Relaxed structures: W5Mo3

Hydrostatic pressure was applied to W5Mo3. The atoms and the lattice relaxed at each pressure.

W5Mo3 (P2), relaxed in AM05 (SIESTA):
{"group": "P2", "cell": {"a": 2.722, "b": 8.907, "c": 5.218, "beta": 99.99}, "sites": [["Mo", "1b", 0, 0.2493, 0.5], ["Mo", "2e", 0.2494, 0.0004, 0.25], ["W", "1b", 0, 0.7508, 0.5], ["W", "1c", 0.5, 0.2492, 0], ["W", "1c", 0.5, 0.7508, 0], ["W", "2e", 0.2491, 0.4996, 0.25]]}

W5Mo3 (P2), at 4 GPa, relaxed in r2SCAN (VASP):
{"group": "P2", "cell": {"a": 2.727, "b": 8.93, "c": 5.226, "beta": 99.94}, "sites": [["Mo", "1b", 0, 0.2496, 0.5], ["Mo", "2e", 0.2492, 0.0003, 0.25], ["W", "1b", 0, 0.7505, 0.5], ["W", "1c", 0.5, 0.2495, 0], ["W", "1c", 0.5, 0.7506, 0], ["W", "2e", 0.249, 0.4997, 0.2499]]}

W5Mo3 (P2), at 4 GPa, relaxed in PBE (VASP):
{"group": "P2", "cell": {"a": 2.735, "b": 8.961, "c": 5.243, "beta": 99.97}, "sites": [["Mo", "1b", 0, 0.2493, 0.5], ["Mo", "2e", 0.2493, 0.0004, 0.2501], ["W", "1b", 0, 0.7507, 0.5], ["W", "1c", 0.5, 0.2492, 0], ["W", "1c", 0.5, 0.7508, 0], ["W", "2e", 0.2491, 0.4996, 0.25]]}

W5Mo3 (P2), at 4 GPa, relaxed in AM05 (SIESTA):
{"group": "P2", "cell": {"a": 2.711, "b": 8.871, "c": 5.196, "beta": 100.0}, "sites": [["Mo", "1b", 0, 0.2492, 0.5], ["Mo", "2e", 0.2494, 0.0004, 0.2501], ["W", "1b", 0, 0.7508, 0.5], ["W", "1c", 0.5, 0.249, 0], ["W", "1c", 0.5, 0.7509, 0], ["W", "2e", 0.2491, 0.4996, 0.25]]}

W5Mo3 (P2), at 8 GPa, relaxed in r2SCAN (VASP):
{"group": "P2", "cell": {"a": 2.716, "b": 8.894, "c": 5.205, "beta": 99.95}, "sites": [["Mo", "1b", 0, 0.2495, 0.5], ["Mo", "2e", 0.2492, 0.0003, 0.25], ["W", "1b", 0, 0.7505, 0.5], ["W", "1c", 0.5, 0.2494, 0], ["W", "1c", 0.5, 0.7506, 0], ["W", "2e", 0.249, 0.4997, 0.25]]}

W5Mo3 (P2), at 8 GPa, relaxed in PBE (VASP):
{"group": "P2", "cell": {"a": 2.724, "b": 8.923, "c": 5.22, "beta": 99.98}, "sites": [["Mo", "1b", 0, 0.2492, 0.5], ["Mo", "2e", 0.2493, 0.0004, 0.2501], ["W", "1b", 0, 0.7508, 0.5], ["W", "1c", 0.5, 0.2491, 0], ["W", "1c", 0.5, 0.7509, 0], ["W", "2e", 0.249, 0.4996, 0.25]]}

W5Mo3 (P2), at 8 GPa, relaxed in AM05 (SIESTA):
{"group": "P2", "cell": {"a": 2.701, "b": 8.836, "c": 5.175, "beta": 99.99}, "sites": [["Mo", "1b", 0, 0.2492, 0.5], ["Mo", "2e", 0.2494, 0.0004, 0.2501], ["W", "1b", 0, 0.7509, 0.5], ["W", "1c", 0.5, 0.249, 0], ["W", "1c", 0.5, 0.751, 0], ["W", "2e", 0.2491, 0.4995, 0.2501]]}

W5Mo3 (P2), at 12 GPa, relaxed in r2SCAN (VASP):
{"group": "P2", "cell": {"a": 2.705, "b": 8.861, "c": 5.184, "beta": 99.96}, "sites": [["Mo", "1b", 0, 0.2494, 0.5], ["Mo", "2e", 0.2491, 0.0003, 0.2501], ["W", "1b", 0, 0.7506, 0.5], ["W", "1c", 0.5, 0.2493, 0], ["W", "1c", 0.5, 0.7507, 0], ["W", "2e", 0.249, 0.4997, 0.25]]}

W5Mo3 (P2), at 12 GPa, relaxed in PBE (VASP):
{"group": "P2", "cell": {"a": 2.713, "b": 8.887, "c": 5.199, "beta": 99.99}, "sites": [["Mo", "1b", 0, 0.2492, 0.5], ["Mo", "2e", 0.2493, 0.0005, 0.2501], ["W", "1b", 0, 0.7509, 0.5], ["W", "1c", 0.5, 0.249, 0], ["W", "1c", 0.5, 0.751, 0], ["W", "2e", 0.249, 0.4995, 0.25]]}

W5Mo3 (P2), at 12 GPa, relaxed in AM05 (SIESTA):
{"group": "P2", "cell": {"a": 2.691, "b": 8.802, "c": 5.155, "beta": 99.99}, "sites": [["Mo", "1b", 0, 0.2491, 0.5], ["Mo", "2e", 0.2493, 0.0005, 0.2501], ["W", "1b", 0, 0.751, 0.5], ["W", "1c", 0.5, 0.2489, 0], ["W", "1c", 0.5, 0.7511, 0], ["W", "2e", 0.2491, 0.4995, 0.2501]]}

W5Mo3 (P2), at 16 GPa, relaxed in r2SCAN (VASP):
{"group": "P2", "cell": {"a": 2.695, "b": 8.829, "c": 5.165, "beta": 99.97}, "sites": [["Mo", "1b", 0, 0.2493, 0.5], ["Mo", "2e", 0.2491, 0.0004, 0.2501], ["W", "1b", 0, 0.7507, 0.5], ["W", "1c", 0.5, 0.2492, 0], ["W", "1c", 0.5, 0.7508, 0], ["W", "2e", 0.2489, 0.4996, 0.25]]}

W5Mo3 (P2), at 16 GPa, relaxed in PBE (VASP):
{"group": "P2", "cell": {"a": 2.703, "b": 8.852, "c": 5.178, "beta": 100.0}, "sites": [["Mo", "1b", 0, 0.2491, 0.5], ["Mo", "2e", 0.2493, 0.0005, 0.2502], ["W", "1b", 0, 0.751, 0.5], ["W", "1c", 0.5, 0.2489, 0], ["W", "1c", 0.5, 0.7511, 0], ["W", "2e", 0.249, 0.4995, 0.2501]]}

W5Mo3 (P2), at 16 GPa, relaxed in AM05 (SIESTA):
{"group": "P2", "cell": {"a": 2.682, "b": 8.769, "c": 5.137, "beta": 99.99}, "sites": [["Mo", "1b", 0, 0.249, 0.5], ["Mo", "2e", 0.2493, 0.0005, 0.2502], ["W", "1b", 0, 0.751, 0.5], ["W", "1c", 0.5, 0.2489, 0], ["W", "1c", 0.5, 0.7511, 0], ["W", "2e", 0.249, 0.4995, 0.2501]]}
